Trigonal Hf2V3Cu from first principles

This crystal was modelled from Hf2V3Fe (R-3m) by replacing Fe by Cu.

r2SCAN: meta-GGA DFT (VASP), gave the structure
PBEsol: plane-wave DFT (GPAW), relaxed for itself
MACE-MPA-0: machine-learned potential, relaxed for itself
WC: all-electron DFT with the Wu-Cohen GGA (FLEUR), at the r2SCAN geometry

Computing times, on virtual CPUs of a shared Intel Xeon server
Method | k-points | One run
r2SCAN (VASP) | 10×10×10 | not given
PBEsol (GPAW) | 10×10×10 | 2 min on 4 CPUs
WC (FLEUR) | 10×10×10 | not given
MACE-MPA-0 | n/a | under 1 s on 1 CPU
One run is the wall time to compute the 6-atom cell from scratch, at fixed geometry with those k-points, plus any analysis of its bands, orbitals and charges, which differs between methods.

Optical values are for the mean permittivity over polarisations, from direct transitions, broadened by 0.1 eV or more, and lack excitons, local fields and phonons. They have a k-mesh of their own (16×16×16), which can leave them a few per cent off. Free electrons have Gaussian fillings of 0.2 eV here, and an assumed damping of 0.1 eV. In tests on known metals, the reflectance of orange or red light was typically 5 points off, but up to 30 in coloured ones such as copper and gold. In tests on known crystals, the index and extinction at 193 nm were typically 0.1 off, and at times 0.6. The density of states is a broadened average over interpolated bands, and can be 20% or more from the value at the Fermi level itself.

Property | Method and value
Formation energy (eV/atom) | r2SCAN gives −0.028, PBEsol gives −0.042, MACE-MPA-0 gives 0.009
Volume per atom (Å³) | r2SCAN gives 15.77, PBEsol gives 15.51, MACE-MPA-0 gives 16.02
Reflectance at 589 nm (%) | r2SCAN gives 62.0, PBEsol gives 59.9
Refractive index at 589 nm | r2SCAN gives 2.68, PBEsol gives 2.48
Extinction coefficient at 193 nm | r2SCAN gives 2.31, PBEsol gives 2.01
Bulk modulus (GPa) | MACE-MPA-0 gives 122
Density of states at E_F (states/eV per atom) | r2SCAN gives 1.02, PBEsol gives 1.10, WC gives 1.11

It has no band gap in r2SCAN, and the states at the Fermi level are mainly V d and Hf d. In VASP, PBEsol gives a refractive index at 589 nm of 2.69 (while in GPAW it gives 2.48) and an extinction coefficient at 193 nm of 2.21 (while in GPAW it gives 2.01).

At 0 K, MACE-MPA-0 finds no imaginary vibration in a supercell of 48 atoms.

The crystal is trigonal, R-3m (No. 166, hexagonal axes), with a = 5.017 Å, c = 13.021 Å. Its sites are V 9d (0, 1/2, 1/2); Cu 3a (0, 0, 0); Hf 6c (0, 0, 0.3735).